Relaxed structures: Mg3Al2O6

In Mg3Al2O6, one Mg atom in 12 (site 2 of 3) was replaced by Ga, Ag or Sb. All runs used one cell of 44 atoms, in which the atoms and the lattice relaxed.

Ga substituting for Mg (site 2 of 3) in Mg3Al2O6 (R3m), 1 in 12, relaxed in PBEsol (VASP):
{"group": "R3m", "cell": {"a": 6.316, "c": 40.501}, "sites": [["Al", "3a", 0, 0, 0.8644], ["Al", "3a", 0, 0, 0.9978], ["Al", "9b", 0, 0.5, 0.8642], ["Al", "9b", 0.0047, 0.5023, 0.9974], ["Ga", "3a", 0, 0, 0.7359], ["Mg", "3a", 0, 0, 0.135], ["Mg", "3a", 0, 0, 0.2592], ["Mg", "9b", 0.0006, 0.5003, 0.2599], ["Mg", "9b", 0.003, 0.5015, 0.7353], ["Mg", "9b", 0.1669, 0.3337, 0.4692], ["O", "3a", 0, 0, 0.0862], ["O", "3a", 0, 0, 0.1975], ["O", "3a", 0, 0, 0.3081], ["O", "3a", 0, 0, 0.6887], ["O", "3a", 0, 0, 0.8176], ["O", "3a", 0, 0, 0.9109], ["O", "9b", 0.0007, 0.5004, 0.8174], ["O", "9b", 0.0043, 0.5021, 0.3089], ["O", "9b", 0.1667, 0.3334, 0.5305], ["O", "9b", 0.1671, 0.3342, 0.244], ["O", "9b", 0.1676, 0.3351, 0.0201], ["O", "9b", 0.1705, 0.341, 0.4193]]}

Ag substituting for Mg (site 2 of 3) in Mg3Al2O6 (R3m), 1 in 12, spin-polarized, relaxed in PBEsol (VASP):
{"group": "R3m", "cell": {"a": 6.298, "c": 40.936}, "sites": [["Ag", "3a", 0, 0, 0.2652], ["Al", "3a", 0, 0, 0.0036], ["Al", "3a", 0, 0, 0.1357], ["Al", "9b", 0.1672, 0.3343, 0.4688], ["Al", "9b", 0.1676, 0.3351, 0.3367], ["Mg", "3a", 0, 0, 0.7409], ["Mg", "3a", 0, 0, 0.8656], ["Mg", "9b", 0.0012, 0.5006, 0.7406], ["Mg", "9b", 0.1677, 0.3354, 0.1966], ["Mg", "9b", 0.1678, 0.3356, 0.5983], ["O", "3a", 0, 0, 0.0898], ["O", "3a", 0, 0, 0.1818], ["O", "3a", 0, 0, 0.3178], ["O", "3a", 0, 0, 0.6922], ["O", "3a", 0, 0, 0.8011], ["O", "3a", 0, 0, 0.9141], ["O", "9b", 0.0014, 0.5007, 0.0892], ["O", "9b", 0.0026, 0.5013, 0.3135], ["O", "9b", 0.0078, 0.5039, 0.6924], ["O", "9b", 0.1669, 0.3338, 0.1357], ["O", "9b", 0.1689, 0.3378, 0.5147], ["O", "9b", 0.1802, 0.3604, 0.2444]]}

Sb substituting for Mg (site 2 of 3) in Mg3Al2O6 (R3m), 1 in 12, spin-polarized, relaxed in PBEsol (VASP):
{"group": "R3m", "cell": {"a": 6.312, "c": 41.319}, "sites": [["Al", "3a", 0, 0, 0.0045], ["Al", "3a", 0, 0, 0.1355], ["Al", "9b", 0.1674, 0.3347, 0.4683], ["Al", "9b", 0.1696, 0.3392, 0.3378], ["Mg", "3a", 0, 0, 0.7417], ["Mg", "3a", 0, 0, 0.8654], ["Mg", "9b", 0.0025, 0.5013, 0.7407], ["Mg", "9b", 0.1678, 0.3356, 0.5981], ["Mg", "9b", 0.1687, 0.3374, 0.195], ["O", "3a", 0, 0, 0.0903], ["O", "3a", 0, 0, 0.1813], ["O", "3a", 0, 0, 0.3218], ["O", "3a", 0, 0, 0.6933], ["O", "3a", 0, 0, 0.8001], ["O", "3a", 0, 0, 0.9136], ["O", "9b", 0.0029, 0.5015, 0.0893], ["O", "9b", 0.0069, 0.5034, 0.3138], ["O", "9b", 0.015, 0.5075, 0.6931], ["O", "9b", 0.167, 0.334, 0.1356], ["O", "9b", 0.1703, 0.3405, 0.5138], ["O", "9b", 0.1765, 0.353, 0.2428], ["Sb", "3a", 0, 0, 0.2676]]}
